Relaxed structures: Cr4Al

Films of Cr4Al with (110) faces were cut to different thicknesses. Each has the bulk's composition, and bare surfaces. Indices refer to the conventional cell of the ordered crystal (I4/m). On the cubic axes of the simpler crystal in which Al and Cr aren't told apart, (110) is of the type {310}. The in-plane lattice was held at the bulk's, and all atoms relaxed.

The (110) surface of Cr4Al (I4/m), 4.5 Å film, spin-polarized, relaxed in PBEsol (doubtful):
5
Lattice="4.7374 -0.0001 0 -0.8612 2.7237 0 0 0 16.8291" pbc="T T F"
Cr 2.779 2.377 6.607
Cr 1.894 0.599 7.433
Al -0.431 1.362 8.415
Cr 1.982 2.125 9.396
Cr 1.097 0.347 10.222

The (110) surface of Cr4Al (I4/m), 9.0 Å film, relaxed in PBEsol:
10
Lattice="4.7374 -0.0001 0 -0.8612 2.7237 0 0 0 21.3463" pbc="T T F"
Cr 2.79 2.38 6.655
Cr 1.929 0.61 7.433
Al -0.386 1.376 8.413
Cr 2.08 2.156 9.331
Cr 0.872 0.276 10.356
Cr 3.435 1.086 10.991
Cr 1.366 1.93 12.016
Al 3.832 2.709 12.933
Cr 2.378 0.752 13.913
Cr 0.656 1.705 14.691

The (110) surface of Cr4Al (I4/m), 13.6 Å film, relaxed in PBEsol:
15
Lattice="4.7374 -0.0001 0 -0.8612 2.7237 0 0 0 25.8634" pbc="T T F"
Cr 2.78 2.377 6.659
Cr 1.92 0.607 7.438
Al -0.396 1.373 8.419
Cr 2.076 2.155 9.336
Cr 0.88 0.278 10.34
Cr 3.447 1.09 11.011
Cr 1.392 1.938 12.029
Al 0 0 12.932
Cr 2.485 0.786 13.835
Cr 0.43 1.634 14.852
Cr 2.996 2.445 15.523
Cr 1.8 0.569 16.527
Al 4.272 1.351 17.445
Cr 1.956 2.116 18.426
Cr 1.096 0.347 19.205

The (110) surface of Cr4Al (I4/m), 18.1 Å film, relaxed in PBEsol:
20
Lattice="4.7374 -0.0001 0 -0.8612 2.7237 0 0 0 30.3805" pbc="T T F"
Cr 2.78 2.377 6.658
Cr 1.921 0.607 7.438
Al -0.395 1.373 8.418
Cr 2.078 2.155 9.337
Cr 0.879 0.278 10.342
Cr 3.448 1.09 11.009
Cr 1.392 1.938 12.029
Al 3.872 2.722 12.935
Cr 2.483 0.785 13.84
Cr 0.436 1.636 14.843
Cr 3.009 2.449 15.538
Cr 1.824 0.577 16.54
Al -0.426 1.363 17.446
Cr 2.054 2.147 18.352
Cr 0.859 0.272 19.371
Cr 3.427 1.084 20.039
Cr 1.368 1.931 21.044
Al 3.841 2.712 21.963
Cr 2.386 0.754 22.943
Cr 0.665 1.708 23.722
